Relaxed structures: ZrS5

In ZrS5, every S atom was replaced by O, Se or Te. Each began in the structure of ZrS5, and the atoms and the lattice relaxed within its symmetry.

ZrO5 (Cmcm), unstable to distortion according to a learned potential, relaxed in rev-vdW-DF2 (VASP):
{"group": "Cmcm", "cell": {"a": 3.157, "b": 10.078, "c": 10.138}, "sites": [["O", "4c", 0, 0.1761, 0.25], ["O", "8f", 0, 0.2439, 0.5262], ["O", "8f", 0, 0.4382, 0.1805], ["Zr", "4c", 0, 0.2067, 0.75]]}

ZrSe5 (Cmcm), relaxed in rev-vdW-DF2 (VASP):
{"group": "Cmcm", "cell": {"a": 3.709, "b": 13.729, "c": 12.356}, "sites": [["Se", "4c", 0, 0.174, 0.25], ["Se", "8f", 0, 0.2847, 0.5604], ["Se", "8f", 0, 0.4394, 0.1525], ["Zr", "4c", 0, 0.1778, 0.75]]}
